Relaxed structures: Al2PBi

In Al2PBi, a fraction x of the Bi atoms was replaced by As. Every composition used one cell of 8 atoms with 2 of these sites, and the atoms and the lattice relaxed.

Al2PBi (I-42d), relaxed in PBEsol (VASP):
{"group": "I-42d", "cell": {"a": 5.907, "c": 11.647}, "sites": [["Al", "8d", 0.202, 0.75, 0.625], ["Bi", "4a", 0, 0, 0], ["P", "4b", 0, 0, 0.5]]}

Al2PBi (I-42d), relaxed in PBEsol+D3(BJ) (GPAW):
{"group": "I-42d", "cell": {"a": 5.852, "c": 11.539}, "sites": [["Al", "8d", 0.2023, 0.75, 0.625], ["Bi", "4a", 0, 0, 0], ["P", "4b", 0, 0, 0.5]]}

Al2PBi (I-42d), relaxed in rSCAN (VASP):
{"group": "I-42d", "cell": {"a": 5.913, "c": 11.673}, "sites": [["Al", "8d", 0.2025, 0.75, 0.625], ["Bi", "4a", 0, 0, 0], ["P", "4b", 0, 0, 0.5]]}

Al2PBi (I-42d), relaxed in MS-PBEl (VASP):
{"group": "I-42d", "cell": {"a": 5.946, "c": 11.715}, "sites": [["Al", "8d", 0.2023, 0.75, 0.625], ["Bi", "4a", 0, 0, 0], ["P", "4b", 0, 0, 0.5]]}

Al2PBi (I-42d), relaxed in B3PW91 (VASP):
{"group": "I-42d", "cell": {"a": 5.917, "c": 11.681}, "sites": [["Al", "8d", 0.2033, 0.75, 0.625], ["Bi", "4a", 0, 0, 0], ["P", "4b", 0, 0, 0.5]]}

Al2PBi (I-42d), relaxed in WC (SIESTA):
{"group": "I-42d", "cell": {"a": 5.938, "c": 11.726}, "sites": [["Al", "8d", 0.2019, 0.75, 0.625], ["Bi", "4a", 0, 0, 0], ["P", "4b", 0, 0, 0.5]]}

Al4P2BiAs (I-4), relaxed in PBEsol (VASP):
{"group": "I-4", "cell": {"a": 5.737, "c": 11.395}, "sites": [["Al", "8g", 0.2208, 0.7663, 0.6312], ["As", "2c", 0, 0.5, 0.25], ["Bi", "2a", 0, 0, 0], ["P", "2b", 0, 0, 0.5], ["P", "2d", 0, 0.5, 0.75]]}

Al4P2BiAs (I-4), relaxed in r2SCAN (VASP):
{"group": "I-4", "cell": {"a": 5.739, "c": 11.41}, "sites": [["Al", "8g", 0.2216, 0.766, 0.6311], ["As", "2c", 0, 0.5, 0.25], ["Bi", "2a", 0, 0, 0], ["P", "2b", 0, 0, 0.5], ["P", "2d", 0, 0.5, 0.75]]}

Al4P2BiAs (I-4), relaxed in PBEsol+D3(BJ) (GPAW):
{"group": "I-4", "cell": {"a": 5.689, "c": 11.296}, "sites": [["Al", "8g", 0.2209, 0.7664, 0.6314], ["As", "2c", 0, 0.5, 0.25], ["Bi", "2a", 0, 0, 0], ["P", "2b", 0, 0, 0.5], ["P", "2d", 0, 0.5, 0.75]]}

Al4P2BiAs (I-4), relaxed in rSCAN (VASP):
{"group": "I-4", "cell": {"a": 5.737, "c": 11.407}, "sites": [["Al", "8g", 0.2214, 0.7661, 0.6311], ["As", "2c", 0, 0.5, 0.25], ["Bi", "2a", 0, 0, 0], ["P", "2b", 0, 0, 0.5], ["P", "2d", 0, 0.5, 0.75]]}

Al4P2BiAs (I-4), relaxed in MS-PBEl (VASP):
{"group": "I-4", "cell": {"a": 5.773, "c": 11.466}, "sites": [["Al", "8g", 0.2211, 0.766, 0.631], ["As", "2c", 0, 0.5, 0.25], ["Bi", "2a", 0, 0, 0], ["P", "2b", 0, 0, 0.5], ["P", "2d", 0, 0.5, 0.75]]}

Al4P2BiAs (I-4), relaxed in B3PW91 (VASP):
{"group": "I-4", "cell": {"a": 5.746, "c": 11.424}, "sites": [["Al", "8g", 0.2217, 0.7658, 0.631], ["As", "2c", 0, 0.5, 0.25], ["Bi", "2a", 0, 0, 0], ["P", "2b", 0, 0, 0.5], ["P", "2d", 0, 0.5, 0.75]]}

Al4P2BiAs (I-4), relaxed in WC (SIESTA):
{"group": "I-4", "cell": {"a": 5.768, "c": 11.466}, "sites": [["Al", "8g", 0.2207, 0.7663, 0.6312], ["As", "2c", 0, 0.5, 0.25], ["Bi", "2a", 0, 0, 0], ["P", "2b", 0, 0, 0.5], ["P", "2d", 0, 0.5, 0.75]]}

Al2PAs (I-42d), relaxed in HSE06 (VASP):
{"group": "I-42d", "cell": {"a": 5.572, "c": 11.137}, "sites": [["Al", "8d", 0.2385, 0.75, 0.625], ["As", "4a", 0, 0, 0], ["P", "4b", 0, 0, 0.5]]}

Al2PAs (I-42d), relaxed in PBEsol+D3(BJ) (GPAW):
{"group": "I-42d", "cell": {"a": 5.533, "c": 11.058}, "sites": [["Al", "8d", 0.2381, 0.75, 0.625], ["As", "4a", 0, 0, 0], ["P", "4b", 0, 0, 0.5]]}

Al2PAs (I-42d), relaxed in rSCAN (VASP):
{"group": "I-42d", "cell": {"a": 5.571, "c": 11.133}, "sites": [["Al", "8d", 0.2384, 0.75, 0.625], ["As", "4a", 0, 0, 0], ["P", "4b", 0, 0, 0.5]]}

Al2PAs (I-42d), relaxed in MS-PBEl (VASP):
{"group": "I-42d", "cell": {"a": 5.609, "c": 11.209}, "sites": [["Al", "8d", 0.238, 0.75, 0.625], ["As", "4a", 0, 0, 0], ["P", "4b", 0, 0, 0.5]]}

Al2PAs (I-42d), relaxed in B3PW91 (VASP):
{"group": "I-42d", "cell": {"a": 5.582, "c": 11.157}, "sites": [["Al", "8d", 0.2384, 0.75, 0.625], ["As", "4a", 0, 0, 0], ["P", "4b", 0, 0, 0.5]]}

Al2PAs (I-42d), relaxed in WC (SIESTA):
{"group": "I-42d", "cell": {"a": 5.602, "c": 11.201}, "sites": [["Al", "8d", 0.2379, 0.75, 0.625], ["As", "4a", 0, 0, 0], ["P", "4b", 0, 0, 0.5]]}
